Crystal record: Mg2GaBiO6 (R3)

The starting structure is a calculated one from the Alexandria database (agm004950456).

VASP relaxed the cell in PBEsol, with PBE PAW potentials (O, Mg, Ga_d, Bi_d), a 520 eV cutoff, Gaussian smearing of 0.02 eV. A copy was also relaxed with the hybrid HSE06 (VASP), the machine-learned potential MACE-MPA-0 and r2SCAN (VASP).

Computing times, on virtual CPUs of a shared Intel Xeon server
Method | k-points | One run
PBEsol (VASP) | 6×6×6 | 84 s on 1 CPU
r2SCAN (VASP) | 6×6×6 | 4.3 min on 2 CPUs
TPSSh (VASP) | 3×3×3 | 1.8 min on 12 CPUs
HSE06 (VASP) | 3×3×3 | 96 s on 12 CPUs
MACE-MPA-0 | n/a | under 1 s on 1 CPU
One run is the wall time to compute the 10-atom cell from scratch, at fixed geometry with those k-points, plus any analysis of its bands, orbitals and charges, which differs between methods. Semilocal runs correct the energies, forces and stresses of TPSSh (VASP) and HSE06 (VASP) for a coarse k-mesh, and a single run's time leaves them out.

Spin-orbit coupling is left out of the properties listed below, though the crystal holds Bi. The HSE06 k-mesh is coarse, which can put its gap about 0.1 eV off.

Property | PBEsol | HSE06 | MACE-MPA-0 | r2SCAN
Band gap (eV) | 1.33 | 2.86 | n/a | 1.78
Formation energy (eV/atom) | −1.946 | −1.898 | −1.970 | −2.075
Volume per atom (Å³) | 11.01 | 10.88 | 11.45 | 10.95
Mean static permittivity | 13.9 | n/a | n/a | n/a
Bulk modulus (GPa) | 155 | n/a | 151 | 165
Harmonic-mean electron mass (m_e) | 0.327 | 0.359 | n/a | n/a

In PBEsol the gap is indirect; the valence edge is mainly O p.

At 0 K, PBEsol finds no imaginary vibration at the zone centre.

{"space_group": "R3 (No. 146, hexagonal axes)", "abc_angstrom": [5.228, 5.228, 13.956], "angles": [90, 90, 120], "sites": [["O", "9b", 0.3016, 0.3133, 0.106], ["O", "9b", 0.0443, 0.3745, 0.2687], ["Mg", "3a", 0, 0, 0.2087], ["Mg", "3a", 0, 0, 0.7108], ["Ga", "3a", 0, 0, 0.4977], ["Bi", "3a", 0, 0, 0.9997]]}

Mg has 6 O at 2.03 to 2.15 Å; Ga has 6 O at 1.95 to 2.10 Å; Bi has 6 O at 2.08 to 2.19 Å.